Relaxed structures: Sc2InAlN4

Films of Sc2InAlN4 with (110) faces were cut to different thicknesses. Each has the bulk's composition, and bare surfaces. The in-plane lattice was held at the bulk's, and all atoms relaxed.

Sc2InAlN4 (P4mm), relaxed in r2SCAN+D3(BJ):
{"group": "P4mm", "cell": {"a": 3.154, "c": 8.795}, "sites": [["Al", "1b", 0.5, 0.5, 0.7534], ["In", "1a", 0, 0, 0.5056], ["N", "1a", 0, 0, 0.2434], ["N", "1a", 0, 0, 0.754], ["N", "1b", 0.5, 0.5, 0.5198], ["N", "1b", 0.5, 0.5, 0.9892], ["Sc", "1a", 0, 0, 0.9893], ["Sc", "1b", 0.5, 0.5, 0.2453]]}

The (110) surface of Sc2InAlN4 (P4mm), 4.5 Å film, relaxed in HSE06:
16
Lattice="8.805 0 0 0 4.4653 0 0 0 15.229" pbc="T T F"
N 4.208 0 6.389
In 4.355 2.233 6.441
N 0.107 0 6.538
Sc 6.619 0 6.547
Sc 0.098 2.233 6.522
N 2.183 2.233 6.589
N 6.649 2.233 6.583
Al 2.196 0 6.707
Al 2.196 2.233 8.523
N 2.183 0 8.64
N 6.649 0 8.646
Sc 0.098 0 8.707
N 0.107 2.233 8.691
Sc 6.619 2.233 8.682
In 4.355 0 8.788
N 4.208 2.233 8.84

The (110) surface of Sc2InAlN4 (P4mm), 4.5 Å film, relaxed in PBEsol:
16
Lattice="8.804 0 0 0 4.458 0 0 0 15.229" pbc="T T F"
N 4.205 0 6.388
In 4.366 2.229 6.439
N 0.092 0 6.549
Sc 0.089 2.229 6.526
Sc 6.628 0 6.551
N 2.177 2.229 6.584
N 6.666 2.229 6.592
Al 2.189 0 6.699
Al 2.189 2.229 8.53
N 2.177 0 8.645
N 6.666 0 8.637
Sc 0.089 0 8.703
N 0.092 2.229 8.68
Sc 6.628 2.229 8.679
In 4.366 0 8.79
N 4.205 2.229 8.841

The (110) surface of Sc2InAlN4 (P4mm), 4.5 Å film, relaxed in r2SCAN:
16
Lattice="8.827 0 0 0 4.4776 0 0 0 15.229" pbc="T T F"
N 4.211 0 6.388
In 4.369 2.239 6.426
N 0.11 0 6.54
Sc 6.637 0 6.544
Sc 0.098 2.239 6.518
N 2.188 2.239 6.593
N 6.669 2.239 6.586
Al 2.2 0 6.702
Al 2.2 2.239 8.527
N 2.188 0 8.636
N 6.669 0 8.643
Sc 0.098 0 8.711
N 0.11 2.239 8.689
Sc 6.637 2.239 8.685
In 4.369 0 8.803
N 4.211 2.239 8.841

The (110) surface of Sc2InAlN4 (P4mm), 4.5 Å film, relaxed in r2SCAN+D3(BJ):
16
Lattice="8.7947 0 0 0 4.4602 0 0 0 15.229" pbc="T T F"
N 4.199 0 6.383
In 4.356 2.23 6.42
N 0.108 0 6.538
Sc 6.609 0 6.542
Sc 0.095 2.23 6.516
N 2.181 2.23 6.594
N 6.644 2.23 6.584
Al 2.192 0 6.701
Al 2.192 2.23 8.528
N 2.181 0 8.635
N 6.644 0 8.645
Sc 0.095 0 8.713
N 0.108 2.23 8.691
Sc 6.609 2.23 8.687
In 4.356 0 8.809
N 4.199 2.23 8.846

The (110) surface of Sc2InAlN4 (P4mm), 6.7 Å film, relaxed in HSE06:
24
Lattice="8.805 0 0 0 4.4653 0 0 0 17.4581" pbc="T T F"
N 4.16 0 6.397
In 4.343 2.233 6.407
N 0.101 0 6.53
Sc 6.681 0 6.513
N 6.662 2.233 6.504
Sc 0.107 2.233 6.567
N 2.178 2.233 6.744
Al 2.177 0 6.783
Sc 0.041 0 8.729
N 2.169 0 8.729
In 4.392 0 8.729
N 6.653 0 8.729
N 0.039 2.233 8.729
Al 2.242 2.233 8.729
N 4.33 2.233 8.729
Sc 6.563 2.233 8.729
Al 2.177 0 10.675
N 2.178 2.233 10.714
N 0.101 0 10.928
Sc 6.681 0 10.945
Sc 0.107 2.233 10.891
N 6.662 2.233 10.954
N 4.16 0 11.061
In 4.343 2.233 11.051

The (110) surface of Sc2InAlN4 (P4mm), 6.7 Å film, relaxed in PBEsol:
24
Lattice="8.804 0 0 0 4.458 0 0 0 17.4581" pbc="T T F"
N 4.154 0 6.392
In 4.355 2.229 6.395
N 0.084 0 6.543
Sc 6.692 0 6.527
N 6.678 2.229 6.523
Sc 0.096 2.229 6.578
N 2.173 2.229 6.735
Al 2.168 0 6.774
Sc 0.039 0 8.729
N 2.165 0 8.729
In 4.399 0 8.729
N 6.665 0 8.729
N 0.044 2.229 8.729
Al 2.24 2.229 8.729
N 4.328 2.229 8.729
Sc 6.558 2.229 8.729
Al 2.168 0 10.684
N 2.173 2.229 10.723
N 0.084 0 10.915
Sc 6.692 0 10.931
Sc 0.096 2.229 10.88
N 6.678 2.229 10.935
N 4.154 0 11.066
In 4.355 2.229 11.063

The (110) surface of Sc2InAlN4 (P4mm), 6.7 Å film, relaxed in r2SCAN:
24
Lattice="8.827 0 0 0 4.4776 0 0 0 17.4581" pbc="T T F"
N 4.159 0 6.394
In 4.356 2.239 6.392
N 0.103 0 6.53
Sc 6.704 0 6.507
N 6.681 2.239 6.504
Sc 0.107 2.239 6.563
N 2.181 2.239 6.747
Al 2.179 0 6.78
Sc 0.039 0 8.729
N 2.174 0 8.729
In 4.408 0 8.729
N 6.673 0 8.729
N 0.041 2.239 8.729
Al 2.252 2.239 8.729
N 4.338 2.239 8.729
Sc 6.577 2.239 8.729
Al 2.179 0 10.679
N 2.181 2.239 10.711
N 0.103 0 10.928
Sc 0.107 2.239 10.895
Sc 6.704 0 10.952
N 6.681 2.239 10.954
N 4.159 0 11.064
In 4.356 2.239 11.066

The (110) surface of Sc2InAlN4 (P4mm), 6.7 Å film, relaxed in r2SCAN+D3(BJ):
24
Lattice="8.7947 0 0 0 4.4602 0 0 0 17.4581" pbc="T T F"
N 4.15 0 6.391
In 4.342 2.23 6.391
N 0.103 0 6.53
Sc 6.672 0 6.506
N 6.656 2.23 6.504
Sc 0.105 2.23 6.561
N 2.175 2.23 6.746
Al 2.17 0 6.779
Sc 0.038 0 8.729
N 2.168 0 8.729
In 4.392 0 8.729
N 6.648 0 8.729
N 0.043 2.23 8.729
Al 2.24 2.23 8.729
N 4.321 2.23 8.729
Sc 6.553 2.23 8.729
Al 2.17 0 10.68
N 2.175 2.23 10.712
N 0.103 0 10.929
Sc 0.105 2.23 10.897
Sc 6.672 0 10.952
N 6.656 2.23 10.954
N 4.15 0 11.067
In 4.342 2.23 11.067

The (110) surface of Sc2InAlN4 (P4mm), 8.9 Å film, relaxed in HSE06:
32
Lattice="8.805 0 0 0 4.4653 0 0 0 19.6871" pbc="T T F"
N 4.101 0 6.384
In 4.321 2.233 6.4
N 0.131 0 6.544
Sc 6.734 0 6.503
N 6.662 2.233 6.501
Sc 0.135 2.233 6.582
Al 2.156 0 6.839
N 2.175 2.233 6.815
N 6.659 0 8.642
In 4.39 0 8.678
N 0.035 2.233 8.739
N 4.323 2.233 8.749
Sc 6.569 2.233 8.676
Sc 0.039 0 8.784
N 2.17 0 8.833
Al 2.229 2.233 8.796
N 0.035 0 10.948
Al 2.229 0 10.891
N 4.323 0 10.939
Sc 0.039 2.233 10.903
N 2.17 2.233 10.855
Sc 6.569 0 11.011
In 4.39 2.233 11.009
N 6.659 2.233 11.045
Al 2.156 2.233 12.848
N 2.175 0 12.873
Sc 0.135 0 13.105
N 0.131 2.233 13.143
N 6.662 0 13.186
Sc 6.734 2.233 13.184
In 4.321 0 13.287
N 4.101 2.233 13.303

The (110) surface of Sc2InAlN4 (P4mm), 8.9 Å film, relaxed in PBEsol:
32
Lattice="8.804 0 0 0 4.458 0 0 0 19.6871" pbc="T T F"
N 4.093 0 6.373
In 4.333 2.229 6.387
Sc 6.748 0 6.516
N 6.679 2.229 6.522
N 0.114 0 6.558
Sc 0.124 2.229 6.594
Al 2.145 0 6.834
N 2.171 2.229 6.809
N 6.671 0 8.648
In 4.399 0 8.669
N 0.036 2.229 8.741
N 4.322 2.229 8.75
Sc 6.566 2.229 8.682
Sc 0.033 0 8.79
N 2.167 0 8.831
Al 2.225 2.229 8.8
N 0.036 0 10.946
Al 2.225 0 10.887
N 4.322 0 10.937
Sc 0.033 2.229 10.897
N 2.167 2.229 10.856
Sc 6.566 0 11.005
In 4.399 2.229 11.018
N 6.671 2.229 11.039
N 2.171 0 12.878
Al 2.145 2.229 12.853
Sc 0.124 0 13.093
N 0.114 2.229 13.129
N 6.679 0 13.165
Sc 6.748 2.229 13.171
In 4.333 0 13.3
N 4.093 2.229 13.314

The (110) surface of Sc2InAlN4 (P4mm), 8.9 Å film, relaxed in r2SCAN:
32
Lattice="8.827 0 0 0 4.4776 0 0 0 19.6871" pbc="T T F"
N 4.097 0 6.378
In 4.332 2.239 6.382
N 0.135 0 6.541
Sc 6.76 0 6.493
N 6.682 2.239 6.497
Sc 0.137 2.239 6.574
Al 2.157 0 6.836
N 2.178 2.239 6.818
N 6.678 0 8.636
In 4.407 0 8.674
N 0.037 2.239 8.737
N 4.331 2.239 8.746
Sc 6.584 2.239 8.669
Sc 0.035 0 8.785
N 2.176 0 8.83
Al 2.235 2.239 8.798
Al 2.235 0 10.889
N 4.331 0 10.941
Sc 0.035 2.239 10.903
N 2.176 2.239 10.857
N 0.037 0 10.95
Sc 6.584 0 11.018
In 4.407 2.239 11.013
N 6.678 2.239 11.051
N 2.178 0 12.869
Al 2.157 2.239 12.851
Sc 0.137 0 13.113
N 0.135 2.239 13.146
N 6.682 0 13.19
Sc 6.76 2.239 13.195
In 4.332 0 13.305
N 4.097 2.239 13.31

The (110) surface of Sc2InAlN4 (P4mm), 8.9 Å film, relaxed in r2SCAN+D3(BJ):
32
Lattice="8.7947 0 0 0 4.4602 0 0 0 19.6871" pbc="T T F"
N 4.092 0 6.378
In 4.32 2.23 6.384
N 0.132 0 6.543
Sc 6.725 0 6.496
N 6.656 2.23 6.502
Sc 0.133 2.23 6.574
Al 2.151 0 6.836
N 2.172 2.23 6.818
N 6.654 0 8.642
In 4.391 0 8.678
N 0.04 2.23 8.739
N 4.314 2.23 8.747
Sc 6.561 2.23 8.675
Sc 0.035 0 8.784
N 2.169 0 8.83
Al 2.224 2.23 8.798
N 0.04 0 10.948
Al 2.224 0 10.889
N 4.314 0 10.94
Sc 0.035 2.23 10.903
N 2.169 2.23 10.857
Sc 6.561 0 11.012
In 4.391 2.23 11.009
N 6.654 2.23 11.045
N 2.172 0 12.869
Al 2.151 2.23 12.851
Sc 0.133 0 13.113
N 0.132 2.23 13.144
N 6.656 0 13.185
Sc 6.725 2.23 13.191
In 4.32 0 13.304
N 4.092 2.23 13.309

The (110) surface of Sc2InAlN4 (P4mm), 11.1 Å film, relaxed in HSE06:
40
Lattice="8.805 0 0 0 4.4653 0 0 0 21.9161" pbc="T T F"
N 4.104 0 6.387
In 4.323 2.233 6.402
Sc 6.735 0 6.514
N 6.666 2.233 6.506
N 0.127 0 6.553
Sc 0.134 2.233 6.586
Al 2.156 0 6.833
N 2.173 2.233 6.801
In 4.376 0 8.677
N 6.658 0 8.668
N 0.067 2.233 8.749
N 4.302 2.233 8.732
Sc 6.589 2.233 8.698
Sc 0.059 0 8.79
N 2.17 0 8.844
Al 2.204 2.233 8.793
N 0.05 0 10.958
Al 2.208 0 10.958
N 4.288 0 10.958
Sc 6.585 0 10.958
Sc 0.055 2.233 10.958
N 2.172 2.233 10.958
In 4.369 2.233 10.958
N 6.66 2.233 10.958
Sc 0.059 0 13.126
N 2.17 0 13.073
Al 2.204 2.233 13.123
In 4.376 0 13.239
N 6.658 0 13.248
N 0.067 2.233 13.167
N 4.302 2.233 13.184
Sc 6.589 2.233 13.219
Al 2.156 0 15.083
N 2.173 2.233 15.115
Sc 0.134 2.233 15.33
N 0.127 0 15.364
Sc 6.735 0 15.402
N 6.666 2.233 15.41
N 4.104 0 15.529
In 4.323 2.233 15.515

The (110) surface of Sc2InAlN4 (P4mm), 11.1 Å film, relaxed in PBEsol:
40
Lattice="8.804 0 0 0 4.458 0 0 0 21.9161" pbc="T T F"
N 4.094 0 6.378
In 4.332 2.229 6.39
Sc 6.748 0 6.528
N 6.682 2.229 6.529
N 0.11 0 6.571
Sc 0.123 2.229 6.603
Al 2.144 0 6.833
N 2.168 2.229 6.803
In 4.387 0 8.669
N 6.67 0 8.675
N 4.303 2.229 8.73
Sc 6.589 2.229 8.703
Sc 0.053 0 8.799
N 0.064 2.229 8.755
Al 2.201 2.229 8.806
N 2.167 0 8.85
N 0.04 0 10.958
Al 2.206 0 10.958
N 4.289 0 10.958
Sc 6.585 0 10.958
Sc 0.044 2.229 10.958
N 2.17 2.229 10.958
In 4.382 2.229 10.958
N 6.672 2.229 10.958
Sc 0.053 0 13.117
N 2.167 0 13.066
Al 2.201 2.229 13.11
In 4.387 0 13.248
N 6.67 0 13.241
N 0.064 2.229 13.161
N 4.303 2.229 13.186
Sc 6.589 2.229 13.213
Al 2.144 0 15.083
N 2.168 2.229 15.114
N 0.11 0 15.346
Sc 0.123 2.229 15.313
Sc 6.748 0 15.388
N 6.682 2.229 15.388
N 4.094 0 15.538
In 4.332 2.229 15.526

The (110) surface of Sc2InAlN4 (P4mm), 11.1 Å film, relaxed in r2SCAN:
40
Lattice="8.827 0 0 0 4.4776 0 0 0 21.9161" pbc="T T F"
N 4.101 0 6.379
In 4.334 2.239 6.382
N 0.13 0 6.547
Sc 6.759 0 6.501
N 6.685 2.239 6.5
Sc 0.135 2.239 6.576
Al 2.157 0 6.827
N 2.176 2.239 6.802
In 4.392 0 8.671
N 6.678 0 8.662
N 0.069 2.239 8.745
N 4.31 2.239 8.727
Sc 6.605 2.239 8.689
Sc 0.057 0 8.787
N 2.175 0 8.839
Al 2.209 2.239 8.793
N 0.052 0 10.958
Al 2.213 0 10.958
N 4.294 0 10.958
Sc 6.604 0 10.958
Sc 0.052 2.239 10.958
N 2.178 2.239 10.958
In 4.386 2.239 10.958
N 6.679 2.239 10.958
Sc 0.057 0 13.129
N 2.175 0 13.077
Al 2.209 2.239 13.123
In 4.392 0 13.245
N 0.069 2.239 13.171
N 4.31 2.239 13.189
Sc 6.605 2.239 13.227
N 6.678 0 13.254
Al 2.157 0 15.09
N 2.176 2.239 15.114
Sc 0.135 2.239 15.34
N 0.13 0 15.369
Sc 6.759 0 15.415
N 6.685 2.239 15.416
N 4.101 0 15.538
In 4.334 2.239 15.534

The (110) surface of Sc2InAlN4 (P4mm), 11.1 Å film, relaxed in r2SCAN+D3(BJ):
40
Lattice="8.7947 0 0 0 4.4602 0 0 0 21.9161" pbc="T T F"
N 4.096 0 6.383
In 4.321 2.23 6.387
Sc 6.724 0 6.507
N 6.659 2.23 6.507
N 0.127 0 6.552
Sc 0.131 2.23 6.58
Al 2.15 0 6.832
N 2.17 2.23 6.807
In 4.378 0 8.678
N 6.653 0 8.669
N 0.069 2.23 8.749
N 4.294 2.23 8.731
Sc 6.582 2.23 8.697
Sc 0.056 0 8.79
N 2.169 0 8.843
Al 2.2 2.23 8.798
N 0.054 0 10.958
Al 2.202 0 10.958
N 4.278 0 10.958
Sc 6.58 0 10.958
Sc 0.052 2.23 10.958
N 2.17 2.23 10.958
In 4.371 2.23 10.958
N 6.656 2.23 10.958
Sc 0.056 0 13.126
N 2.169 0 13.073
Al 2.2 2.23 13.118
In 4.378 0 13.239
N 6.653 0 13.247
N 0.069 2.23 13.167
N 4.294 2.23 13.185
Sc 6.582 2.23 13.219
Al 2.15 0 15.084
N 2.17 2.23 15.109
Sc 0.131 2.23 15.337
N 0.127 0 15.364
Sc 6.724 0 15.409
N 6.659 2.23 15.409
N 4.096 0 15.533
In 4.321 2.23 15.529
